Relaxed structures: Ca2LaFeO6

In Ca2LaFeO6, one Fe atom in 4 was replaced by Mn or Co. All runs used one cell of 40 atoms, in which the atoms and the lattice relaxed.

Ca2LaFeO6 (R-3), spin-polarized, not the ground state, relaxed in r2SCAN+rVV10:
{"group": "R-3", "cell": {"a": 5.812, "c": 13.384}, "sites": [["Ca", "6c", 0, 0, 0.2738], ["Fe", "3b", 0, 0, 0.5], ["La", "3a", 0, 0, 0], ["O", "18f", 0.0342, 0.7581, 0.5808]]}

Mn substituting for Fe in Ca2LaFeO6 (R-3), 1 in 4, spin-polarized, not the ground state, relaxed in r2SCAN:
{"group": "R-3", "cell": {"a": 11.667, "c": 13.463}, "sites": [["Ca", "6c", 0, 0, 0.2765], ["Ca", "18f", 0.0006, 0.501, 0.7249], ["Fe", "9d", 0, 0.5, 0.5], ["La", "3a", 0, 0, 0], ["La", "9e", 0, 0.5, 0], ["Mn", "3b", 0, 0, 0.5], ["O", "18f", 0.0153, 0.8773, 0.4181], ["O", "18f", 0.0167, 0.3783, 0.4204], ["O", "18f", 0.0296, 0.8166, 0.7519], ["O", "18f", 0.0467, 0.1954, 0.9142]]}

Mn substituting for Fe in Ca2LaFeO6 (R-3), 1 in 4, spin-polarized, not the ground state, relaxed in PBEsol:
{"group": "R-3", "cell": {"a": 11.601, "c": 13.365}, "sites": [["Ca", "6c", 0, 0, 0.2759], ["Ca", "18f", 0.0004, 0.5007, 0.7242], ["Fe", "9d", 0, 0.5, 0.5], ["La", "3a", 0, 0, 0], ["La", "9e", 0, 0.5, 0], ["Mn", "3b", 0, 0, 0.5], ["O", "18f", 0.0157, 0.8778, 0.4181], ["O", "18f", 0.017, 0.3784, 0.4196], ["O", "18f", 0.0289, 0.8162, 0.7517], ["O", "18f", 0.0462, 0.195, 0.9144]]}

Mn substituting for Fe in Ca2LaFeO6 (R-3), 1 in 4, spin-polarized, not the ground state, relaxed in r2SCAN+rVV10:
{"group": "R-3", "cell": {"a": 11.637, "c": 13.398}, "sites": [["Ca", "6c", 0, 0, 0.2752], ["Ca", "18f", 0.0005, 0.5009, 0.7258], ["Fe", "9d", 0, 0.5, 0.5], ["La", "3a", 0, 0, 0], ["La", "9e", 0, 0.5, 0], ["Mn", "3b", 0, 0, 0.5], ["O", "18f", 0.0154, 0.877, 0.418], ["O", "18f", 0.0165, 0.3782, 0.4202], ["O", "18f", 0.0294, 0.8167, 0.752], ["O", "18f", 0.0464, 0.1953, 0.9142]]}

Co substituting for Fe in Ca2LaFeO6 (R-3), 1 in 4, spin-polarized, not the ground state, relaxed in r2SCAN:
{"group": "R-3", "cell": {"a": 11.657, "c": 13.422}, "sites": [["Ca", "6c", 0, 0, 0.2758], ["Ca", "18f", 0.0002, 0.5001, 0.2743], ["Co", "3b", 0, 0, 0.5], ["Fe", "9d", 0, 0.5, 0.5], ["La", "3a", 0, 0, 0], ["La", "9e", 0, 0.5, 0], ["O", "18f", 0.0172, 0.3793, 0.4191], ["O", "18f", 0.0185, 0.8796, 0.4197], ["O", "18f", 0.0289, 0.8164, 0.7524], ["O", "18f", 0.0459, 0.1956, 0.9143]]}

Co substituting for Fe in Ca2LaFeO6 (R-3), 1 in 4, spin-polarized, not the ground state, relaxed in PBEsol:
{"group": "R-3", "cell": {"a": 11.596, "c": 13.335}, "sites": [["Ca", "6c", 0, 0, 0.2765], ["Ca", "18f", 0.0001, 0.5, 0.2752], ["Co", "3b", 0, 0, 0.5], ["Fe", "9d", 0, 0.5, 0.5], ["La", "3a", 0, 0, 0], ["La", "9e", 0, 0.5, 0], ["O", "18f", 0.0173, 0.3788, 0.4191], ["O", "18f", 0.0185, 0.8795, 0.4189], ["O", "18f", 0.0286, 0.8163, 0.752], ["O", "18f", 0.0459, 0.1953, 0.9147]]}

Co substituting for Fe in Ca2LaFeO6 (R-3), 1 in 4, spin-polarized, not the ground state, relaxed in r2SCAN+rVV10:
{"group": "R-3", "cell": {"a": 11.625, "c": 13.355}, "sites": [["Ca", "6c", 0, 0, 0.2748], ["Ca", "18f", 0.0002, 0.5001, 0.2733], ["Co", "3b", 0, 0, 0.5], ["Fe", "9d", 0, 0.5, 0.5], ["La", "3a", 0, 0, 0], ["La", "9e", 0, 0.5, 0], ["O", "18f", 0.0171, 0.3791, 0.4191], ["O", "18f", 0.0185, 0.8794, 0.4198], ["O", "18f", 0.0288, 0.8166, 0.7524], ["O", "18f", 0.0457, 0.1955, 0.9143]]}
